Relaxed structures: W2MoSiC4

The Si and W atoms of W2MoSiC4 were arranged in different patterns on the sites that they share. All patterns used one cell of 16 atoms with 6 of these sites, and the atoms and the lattice relaxed.

W2MoSiC4 (P3m1), P3m1 order with 20% unlike pairs, relaxed in r2SCAN:
{"group": "P3m1", "cell": {"a": 3.128, "c": 11.442}, "sites": [["C", "1a", 0, 0, 0.2313], ["C", "1b", "1/3", "2/3", 0.014], ["C", "1b", "1/3", "2/3", 0.4863], ["C", "1c", "2/3", "1/3", 0.7447], ["Mo", "1b", "1/3", "2/3", 0.8275], ["Si", "1a", 0, 0, 0.0596], ["W", "1b", "1/3", "2/3", 0.3129], ["W", "1c", "2/3", "1/3", 0.5717]]}

W2MoSiC4 (P3m1), P3m1 order with 20% unlike pairs, relaxed in PBEsol:
{"group": "P3m1", "cell": {"a": 3.104, "c": 11.465}, "sites": [["C", "1a", 0, 0, 0.23], ["C", "1b", "1/3", "2/3", 0.0123], ["C", "1b", "1/3", "2/3", 0.4864], ["C", "1c", "2/3", "1/3", 0.7453], ["Mo", "1b", "1/3", "2/3", 0.8285], ["Si", "1a", 0, 0, 0.0593], ["W", "1b", "1/3", "2/3", 0.3133], ["W", "1c", "2/3", "1/3", 0.5729]]}

W2MoSiC4 (P3m1), P3m1 order with 40% unlike pairs, relaxed in r2SCAN:
{"group": "P3m1", "cell": {"a": 3.125, "c": 11.445}, "sites": [["C", "1a", 0, 0, 0.4782], ["C", "1a", 0, 0, 0.9971], ["C", "1b", "1/3", "2/3", 0.7384], ["C", "1c", "2/3", "1/3", 0.261], ["Mo", "1a", 0, 0, 0.8182], ["Si", "1a", 0, 0, 0.3126], ["W", "1b", "1/3", "2/3", 0.5665], ["W", "1c", "2/3", "1/3", 0.0762]]}

W2MoSiC4 (P3m1), P3m1 order with 40% unlike pairs, relaxed in PBEsol:
{"group": "P3m1", "cell": {"a": 3.098, "c": 11.479}, "sites": [["C", "1a", 0, 0, 0.4775], ["C", "1a", 0, 0, 0.9961], ["C", "1b", "1/3", "2/3", 0.2605], ["C", "1c", "2/3", "1/3", 0.7381], ["Mo", "1a", 0, 0, 0.8194], ["Si", "1a", 0, 0, 0.3123], ["W", "1b", "1/3", "2/3", 0.0775], ["W", "1c", "2/3", "1/3", 0.5666]]}

W2MoSiC4 (P3m1), P3m1 order with 30% unlike pairs, relaxed in r2SCAN:
{"group": "P3m1", "cell": {"a": 3.116, "c": 22.985}, "sites": [["C", "1a", 0, 0, 0.3751], ["C", "1a", 0, 0, 0.8713], ["C", "1b", "1/3", "2/3", 0.0045], ["C", "1b", "1/3", "2/3", 0.2414], ["C", "1b", "1/3", "2/3", 0.5046], ["C", "1b", "1/3", "2/3", 0.763], ["C", "1c", "2/3", "1/3", 0.1326], ["C", "1c", "2/3", "1/3", 0.6336], ["Mo", "1b", "1/3", "2/3", 0.0918], ["Mo", "1b", "1/3", "2/3", 0.592], ["Si", "1b", "1/3", "2/3", 0.8462], ["Si", "1c", "2/3", "1/3", 0.2169], ["W", "1a", 0, 0, 0.462], ["W", "1a", 0, 0, 0.964], ["W", "1b", "1/3", "2/3", 0.3334], ["W", "1c", "2/3", "1/3", 0.7195]]}

W2MoSiC4 (P3m1), P3m1 order with 30% unlike pairs, relaxed in PBEsol:
{"group": "P3m1", "cell": {"a": 3.093, "c": 23.021}, "sites": [["C", "1a", 0, 0, 0.3752], ["C", "1a", 0, 0, 0.8717], ["C", "1b", "1/3", "2/3", 0.0048], ["C", "1b", "1/3", "2/3", 0.2419], ["C", "1b", "1/3", "2/3", 0.5049], ["C", "1b", "1/3", "2/3", 0.7634], ["C", "1c", "2/3", "1/3", 0.1328], ["C", "1c", "2/3", "1/3", 0.6336], ["Mo", "1b", "1/3", "2/3", 0.0915], ["Mo", "1b", "1/3", "2/3", 0.5918], ["Si", "1b", "1/3", "2/3", 0.8463], ["Si", "1c", "2/3", "1/3", 0.2168], ["W", "1a", 0, 0, 0.4617], ["W", "1a", 0, 0, 0.9635], ["W", "1b", "1/3", "2/3", 0.3329], ["W", "1c", "2/3", "1/3", 0.7193]]}

W2MoSiC4 (P3m1), P3m1 order with 10% unlike pairs, relaxed in r2SCAN:
{"group": "P3m1", "cell": {"a": 3.116, "c": 22.926}, "sites": [["C", "1a", 0, 0, 0.3767], ["C", "1a", 0, 0, 0.8791], ["C", "1b", "1/3", "2/3", 0.009], ["C", "1b", "1/3", "2/3", 0.2686], ["C", "1b", "1/3", "2/3", 0.4863], ["C", "1b", "1/3", "2/3", 0.7503], ["C", "1c", "2/3", "1/3", 0.1385], ["C", "1c", "2/3", "1/3", 0.6203], ["Mo", "1b", "1/3", "2/3", 0.0967], ["Mo", "1b", "1/3", "2/3", 0.5787], ["Si", "1a", 0, 0, 0.4611], ["Si", "1b", "1/3", "2/3", 0.3513], ["W", "1a", 0, 0, 0.9669], ["W", "1b", "1/3", "2/3", 0.8372], ["W", "1c", "2/3", "1/3", 0.2246], ["W", "1c", "2/3", "1/3", 0.7068]]}

W2MoSiC4 (P3m1), P3m1 order with 10% unlike pairs, relaxed in PBEsol:
{"group": "P3m1", "cell": {"a": 3.09, "c": 22.992}, "sites": [["C", "1a", 0, 0, 0.3771], ["C", "1a", 0, 0, 0.8796], ["C", "1b", "1/3", "2/3", 0.0097], ["C", "1b", "1/3", "2/3", 0.2692], ["C", "1b", "1/3", "2/3", 0.4867], ["C", "1b", "1/3", "2/3", 0.75], ["C", "1c", "2/3", "1/3", 0.1387], ["C", "1c", "2/3", "1/3", 0.6199], ["Mo", "1b", "1/3", "2/3", 0.0967], ["Mo", "1b", "1/3", "2/3", 0.5779], ["Si", "1a", 0, 0, 0.4611], ["Si", "1b", "1/3", "2/3", 0.3515], ["W", "1a", 0, 0, 0.9667], ["W", "1b", "1/3", "2/3", 0.8367], ["W", "1c", "2/3", "1/3", 0.2246], ["W", "1c", "2/3", "1/3", 0.7059]]}
